Relaxed structures: AuZr2

Films of AuZr2 with (001) faces were cut to different thicknesses. Each has the bulk's composition, and bare surfaces. The in-plane lattice was held at the bulk's, and all atoms relaxed.

The (001) surface of AuZr2 (I4/mmm), 5.7 Å film, relaxed in LDA (VASP):
3
Lattice="3.2459 0 0 0 3.2459 0 0 0 16.6492" pbc="T T F"
Zr 0 0 6.579
Au 1.623 1.623 8.325
Zr 0 0 10.07

The (001) surface of AuZr2 (I4/mmm), 11.4 Å film, relaxed in LDA (VASP):
6
Lattice="3.2459 0 0 0 3.2459 0 0 0 22.3611" pbc="T T F"
Zr 0 0 6.576
Au 1.623 1.623 8.37
Zr 0 0 10.151
Zr 1.623 1.623 12.21
Au 0 0 13.991
Zr 1.623 1.623 15.785

The (001) surface of AuZr2 (I4/mmm), 17.1 Å film, relaxed in LDA (VASP):
9
Lattice="3.2459 0 0 0 3.2459 0 0 0 28.0731" pbc="T T F"
Zr 0 0 6.582
Au 1.623 1.623 8.366
Zr 0 0 10.154
Zr 1.623 1.623 12.214
Au 0 0 14.037
Zr 1.623 1.623 15.859
Zr 0 0 17.919
Au 1.623 1.623 19.707
Zr 0 0 21.491

The (001) surface of AuZr2 (I4/mmm), 22.8 Å film, relaxed in LDA (VASP):
12
Lattice="3.2459 0 0 0 3.2459 0 0 0 33.785" pbc="T T F"
Zr 0 0 6.578
Au 1.623 1.623 8.369
Zr 0 0 10.152
Zr 1.623 1.623 12.211
Au 0 0 14.036
Zr 1.623 1.623 15.862
Zr 0 0 17.923
Au 1.623 1.623 19.749
Zr 0 0 21.574
Zr 1.623 1.623 23.633
Au 0 0 25.416
Zr 1.623 1.623 27.207
